Relaxed structures: Mg2Cd2SSeTe2

Biaxial strain was applied to Mg2Cd2SSeTe2 in the (001) plane. Positive strain is tensile. Indices refer to the conventional cell of the ordered crystal (Pmm2). The atoms and the rest of the lattice relaxed, so that the only stress is the imposed one.

Mg2Cd2SSeTe2 (Pmm2), relaxed in r2SCAN (VASP):
{"group": "Pmm2", "cell": {"a": 4.396, "b": 8.838, "c": 6.136}, "sites": [["Cd", "2h", 0.5, 0.2578, 0.7745], ["Mg", "1a", 0, 0, 0.233], ["Mg", "1b", 0, 0.5, 0.2088], ["S", "1d", 0.5, 0.5, 0.0141], ["Se", "1c", 0.5, 0, 0.0109], ["Te", "2g", 0, 0.2553, 0.4921]]}

Mg2Cd2SSeTe2 (Pmm2), relaxed in PBE (GPAW):
{"group": "Pmm2", "cell": {"a": 4.426, "b": 8.882, "c": 6.187}, "sites": [["Cd", "2h", 0.5, 0.258, 0.7736], ["Mg", "1a", 0, 0, 0.2339], ["Mg", "1b", 0, 0.5, 0.2088], ["S", "1d", 0.5, 0.5, 0.0131], ["Se", "1c", 0.5, 0, 0.0102], ["Te", "2g", 0, 0.2556, 0.4934]]}

Mg2Cd2SSeTe2 (Pmm2), -1% biaxial strain in the (001) plane, relaxed in r2SCAN (VASP):
{"group": "Pmm2", "cell": {"a": 4.352, "b": 8.75, "c": 6.224}, "sites": [["Cd", "2h", 0.5, 0.2577, 0.774], ["Mg", "1a", 0, 0, 0.2335], ["Mg", "1b", 0, 0.5, 0.2097], ["S", "1d", 0.5, 0.5, 0.0135], ["Se", "1c", 0.5, 0, 0.0106], ["Te", "2g", 0, 0.2554, 0.4923]]}

Mg2Cd2SSeTe2 (Pmm2), -1% biaxial strain in the (001) plane, relaxed in PBE (GPAW):
{"group": "Pmm2", "cell": {"a": 4.381, "b": 8.793, "c": 6.273}, "sites": [["Cd", "2h", 0.5, 0.2579, 0.7732], ["Mg", "1a", 0, 0, 0.2345], ["Mg", "1b", 0, 0.5, 0.2096], ["S", "1d", 0.5, 0.5, 0.0125], ["Se", "1c", 0.5, 0, 0.0099], ["Te", "2g", 0, 0.2556, 0.4936]]}

Mg2Cd2SSeTe2 (Pmm2), -0.5% biaxial strain in the (001) plane, relaxed in r2SCAN (VASP):
{"group": "Pmm2", "cell": {"a": 4.374, "b": 8.794, "c": 6.18}, "sites": [["Cd", "2h", 0.5, 0.2577, 0.7743], ["Mg", "1a", 0, 0, 0.2333], ["Mg", "1b", 0, 0.5, 0.2093], ["S", "1d", 0.5, 0.5, 0.0138], ["Se", "1c", 0.5, 0, 0.0107], ["Te", "2g", 0, 0.2554, 0.4922]]}

Mg2Cd2SSeTe2 (Pmm2), -0.5% biaxial strain in the (001) plane, relaxed in PBE (GPAW):
{"group": "Pmm2", "cell": {"a": 4.404, "b": 8.837, "c": 6.23}, "sites": [["Cd", "2h", 0.5, 0.2579, 0.7734], ["Mg", "1a", 0, 0, 0.2342], ["Mg", "1b", 0, 0.5, 0.2092], ["S", "1d", 0.5, 0.5, 0.0128], ["Se", "1c", 0.5, 0, 0.01], ["Te", "2g", 0, 0.2556, 0.4935]]}

Mg2Cd2SSeTe2 (Pmm2), +0.5% biaxial strain in the (001) plane, relaxed in r2SCAN (VASP):
{"group": "Pmm2", "cell": {"a": 4.418, "b": 8.882, "c": 6.091}, "sites": [["Cd", "2h", 0.5, 0.2578, 0.7748], ["Mg", "1a", 0, 0, 0.2327], ["Mg", "1b", 0, 0.5, 0.2083], ["S", "1d", 0.5, 0.5, 0.0143], ["Se", "1c", 0.5, 0, 0.011], ["Te", "2g", 0, 0.2553, 0.492]]}

Mg2Cd2SSeTe2 (Pmm2), +0.5% biaxial strain in the (001) plane, relaxed in PBE (GPAW):
{"group": "Pmm2", "cell": {"a": 4.448, "b": 8.926, "c": 6.143}, "sites": [["Cd", "2h", 0.5, 0.258, 0.7738], ["Mg", "1a", 0, 0, 0.2337], ["Mg", "1b", 0, 0.5, 0.2084], ["S", "1d", 0.5, 0.5, 0.0134], ["Se", "1c", 0.5, 0, 0.0103], ["Te", "2g", 0, 0.2555, 0.4933]]}

Mg2Cd2SSeTe2 (Pmm2), +1% biaxial strain in the (001) plane, relaxed in r2SCAN (VASP):
{"group": "Pmm2", "cell": {"a": 4.44, "b": 8.926, "c": 6.045}, "sites": [["Cd", "2h", 0.5, 0.2578, 0.7751], ["Mg", "1a", 0, 0, 0.2324], ["Mg", "1b", 0, 0.5, 0.2078], ["S", "1d", 0.5, 0.5, 0.0147], ["Se", "1c", 0.5, 0, 0.0112], ["Te", "2g", 0, 0.2553, 0.4919]]}

Mg2Cd2SSeTe2 (Pmm2), +1% biaxial strain in the (001) plane, relaxed in PBE (GPAW):
{"group": "Pmm2", "cell": {"a": 4.47, "b": 8.97, "c": 6.099}, "sites": [["Cd", "2h", 0.5, 0.2581, 0.774], ["Mg", "1a", 0, 0, 0.2334], ["Mg", "1b", 0, 0.5, 0.208], ["S", "1d", 0.5, 0.5, 0.0137], ["Se", "1c", 0.5, 0, 0.0105], ["Te", "2g", 0, 0.2555, 0.4932]]}

Mg2Cd2SSeTe2 (Pmm2), +1% biaxial strain in the (001) plane, other dimensions held, relaxed in r2SCAN (VASP):
{"group": "Pmm2", "cell": {"a": 4.44, "b": 8.926, "c": 6.136}, "sites": [["Cd", "2h", 0.5, 0.2578, 0.7744], ["Mg", "1a", 0, 0, 0.2327], ["Mg", "1b", 0, 0.5, 0.209], ["S", "1d", 0.5, 0.5, 0.0139], ["Se", "1c", 0.5, 0, 0.0108], ["Te", "2g", 0, 0.2552, 0.4924]]}

Mg2Cd2SSeTe2 (Pmm2), +1% biaxial strain in the (001) plane, other dimensions held, relaxed in PBE (GPAW):
{"group": "Pmm2", "cell": {"a": 4.47, "b": 8.97, "c": 6.187}, "sites": [["Cd", "2h", 0.5, 0.2581, 0.7734], ["Mg", "1a", 0, 0, 0.2337], ["Mg", "1b", 0, 0.5, 0.2091], ["S", "1d", 0.5, 0.5, 0.013], ["Se", "1c", 0.5, 0, 0.0102], ["Te", "2g", 0, 0.2554, 0.4937]]}
